Relaxed structures: La2TiN2S2

In La2TiN2S2, a fraction x of the S atoms was replaced by Te. Every composition used one cell of 14 atoms with 4 of these sites, and the atoms and the lattice relaxed.

La2TiN2S2 (I4/mmm), relaxed in HSE06 (VASP):
{"group": "I4/mmm", "cell": {"a": 4.067, "c": 14.696}, "sites": [["La", "4e", 0, 0, 0.3823], ["N", "4c", 0, 0.5, 0], ["S", "4e", 0, 0, 0.1732], ["Ti", "2a", 0, 0, 0]]}

La4Ti2N4TeS3 (Amm2), relaxed in PBEsol (VASP):
{"group": "Amm2", "cell": {"a": 5.76, "b": 5.771, "c": 15.276}, "sites": [["La", "2a", 0, 0, 0.3786], ["La", "2a", 0, 0, 0.6052], ["La", "2b", 0.5, 0, 0.1113], ["La", "2b", 0.5, 0, 0.8924], ["N", "8f", 0.2503, 0.2489, 0.4995], ["S", "2a", 0, 0, 0.1692], ["S", "2a", 0, 0, 0.8344], ["S", "2b", 0.5, 0, 0.3322], ["Te", "2b", 0.5, 0, 0.6879], ["Ti", "2a", 0, 0, 0.9979], ["Ti", "2b", 0.5, 0, 0.4927]]}

La4Ti2N4TeS3 (Amm2), relaxed in r2SCAN (VASP):
{"group": "Amm2", "cell": {"a": 5.805, "b": 5.812, "c": 15.788}, "sites": [["La", "2a", 0, 0, 0.3819], ["La", "2a", 0, 0, 0.6035], ["La", "2b", 0.5, 0, 0.1078], ["La", "2b", 0.5, 0, 0.8916], ["N", "8f", 0.2506, 0.2487, 0.4992], ["S", "2a", 0, 0, 0.165], ["S", "2a", 0, 0, 0.8386], ["S", "2b", 0.5, 0, 0.3366], ["Te", "2b", 0.5, 0, 0.6877], ["Ti", "2a", 0, 0, 0.9981], ["Ti", "2b", 0.5, 0, 0.4924]]}

La2TiN2TeS (I4mm), relaxed in HSE06 (VASP):
{"group": "I4mm", "cell": {"a": 4.095, "c": 16.622}, "sites": [["La", "2a", 0, 0, 0.3889], ["La", "2a", 0, 0, 0.5956], ["N", "4b", 0, 0.5, 0.4973], ["S", "2a", 0, 0, 0.8458], ["Te", "2a", 0, 0, 0.184], ["Ti", "2a", 0, 0, 0.9911]]}

La2TiN2TeS (I4mm), relaxed in PBEsol (VASP):
{"group": "I4mm", "cell": {"a": 4.081, "c": 16.282}, "sites": [["La", "2a", 0, 0, 0.388], ["La", "2a", 0, 0, 0.5963], ["N", "4b", 0, 0.5, 0.4981], ["S", "2a", 0, 0, 0.8429], ["Te", "2a", 0, 0, 0.1855], ["Ti", "2a", 0, 0, 0.9912]]}

La2TiN2TeS (I4mm), relaxed in r2SCAN (VASP):
{"group": "I4mm", "cell": {"a": 4.12, "c": 16.638}, "sites": [["La", "2a", 0, 0, 0.3883], ["La", "2a", 0, 0, 0.5957], ["N", "4b", 0, 0.5, 0.4977], ["S", "2a", 0, 0, 0.8453], ["Te", "2a", 0, 0, 0.1843], ["Ti", "2a", 0, 0, 0.9909]]}

La4Ti2N4Te3S (Amm2), relaxed in PBEsol (VASP):
{"group": "Amm2", "cell": {"a": 5.826, "b": 5.824, "c": 16.458}, "sites": [["La", "2a", 0, 0, 0.4025], ["La", "2a", 0, 0, 0.6058], ["La", "2b", 0.5, 0, 0.1066], ["La", "2b", 0.5, 0, 0.9028], ["N", "8f", 0.2493, 0.2491, 0.0009], ["S", "2b", 0.5, 0, 0.6532], ["Te", "2a", 0, 0, 0.1807], ["Te", "2a", 0, 0, 0.8186], ["Te", "2b", 0.5, 0, 0.3173], ["Ti", "2a", 0, 0, 0.0022], ["Ti", "2b", 0.5, 0, 0.5067]]}

La4Ti2N4Te3S (Amm2), relaxed in r2SCAN (VASP):
{"group": "Amm2", "cell": {"a": 5.879, "b": 5.875, "c": 17.058}, "sites": [["La", "2a", 0, 0, 0.4036], ["La", "2a", 0, 0, 0.6034], ["La", "2b", 0.5, 0, 0.1047], ["La", "2b", 0.5, 0, 0.9046], ["N", "8f", 0.2492, 0.2492, 0.0013], ["S", "2b", 0.5, 0, 0.6489], ["Te", "2a", 0, 0, 0.1767], ["Te", "2a", 0, 0, 0.8229], ["Te", "2b", 0.5, 0, 0.3211], ["Ti", "2a", 0, 0, 0.0019], ["Ti", "2b", 0.5, 0, 0.5067]]}

La2TiN2Te2 (I4/mmm), relaxed in HSE06 (VASP):
{"group": "I4/mmm", "cell": {"a": 4.15, "c": 17.572}, "sites": [["La", "4e", 0, 0, 0.404], ["N", "4c", 0, 0.5, 0], ["Te", "4e", 0, 0, 0.1712], ["Ti", "2a", 0, 0, 0]]}
